Magnetic moments of Bi2Ni2Al2O9 (Pbam)

The starting structure is that of Bi2Fe2Ga2O9 (Pbam), with Fe replaced by Ni, and Ga replaced by Al.

VASP relaxed the atoms and the lattice in PBE+U, with PBE PAW potentials (O, Al, Ni_pv, Bi), a 520 eV cutoff, Gaussian smearing of 0.05 eV, U = 6.2 eV on Ni d and 3×3×4 k-points along the computed cell's own vectors. r2SCAN was run once at that geometry, with no U, from the same starting spins. The spins are collinear and spin–orbit coupling is left out, so no moment has an orbital part. An atom's moment is the part within a sphere round it, so the atoms' moments needn't add up to the cell's. In a test, such moments on V to Ni lay typically 0.2 to 0.4 μB from measured ordered moments. In a test, a search of spin orders like the one below ended with antiparallel spins for three in four known antiferromagnets, and with parallel ones for seven in eight ferromagnets.

Computing times, on virtual CPUs of a shared Intel Xeon server
Method | k-points | Work | Runs | Total CPU time
PBE+U (VASP) | 3×3×4 | 1 cell of 30 atoms, relaxed | 8 | 4.7 h
r2SCAN (VASP) | 3×3×4 | 1 cell of 30 atoms, fixed geometry | 1 | 48 min
A total includes any relaxation, mostly from another method's geometry, and further runs for band edges, spin states, other properties or references, whose cells and meshes can differ.

The PBE+U formation energy is against the pure elements, each relaxed by the same method but with no U on Ni. It includes the fitted corrections of Wang et al. (2021) that the Materials Project uses: −0.687 eV for each O and −2.541 eV for each Ni. In a test on known compounds, such values lay typically 0.05 eV per atom from measured enthalpies, and over 0.18 in one case of ten. It doesn't show whether the crystal is stable against other compounds.

The crystal is orthorhombic, Pbam (No. 55), with a = 7.772 Å, b = 8.488 Å, c = 5.792 Å. These and the sites are of the conventional cell, and the computed one has 30 atoms.

Element | Site | Position | Spin moment in PBE+U (μB) | Spin moment in r2SCAN (μB)
O | 8i | 0.3713, 0.2762, 0.2475 | 0.02 | 0.06
O | 4g | 0.1459, 0.0602, 0 | −0.16 | −0.06
O | 2d | 0, 1/2, 1/2 | 0.00 | 0.01
O | 4h | 0.1371, 0.0834, 1/2 | −0.11 | −0.03
Al | 4h | 0.3541, 0.1558, 1/2 | 0.00 | 0.00
Ni | 4e | 0, 0, 0.2565 | 1.26 | 0.93
Bi | 4g | 0.1686, 0.3228, 0 | 0.01 | 0.00

Net spin moment of the 30-atom cell: PBE+U gives 4.00 μB, r2SCAN gives 4.00 μB
Formation energy: PBE+U gives −2.005 eV/atom
Volume: PBE+U gives 12.74 Å³ per atom

In PBE+U the state given has parallel spins, and a gap at the computed k-points. Its spins started with sizes of 1 μB on Ni. The crystal was first relaxed from a start with parallel spins, and two other patterns of signs were then tried at that geometry. The first state is the one given. The nearest other had antiparallel spins that cancel, and lay 12 meV per atom of Ni above it. An order that wasn't tried may lie lower. The relaxation kept the symmetry of the atoms and their starting spins. Any distortions of under 0.02 Å were then averaged out.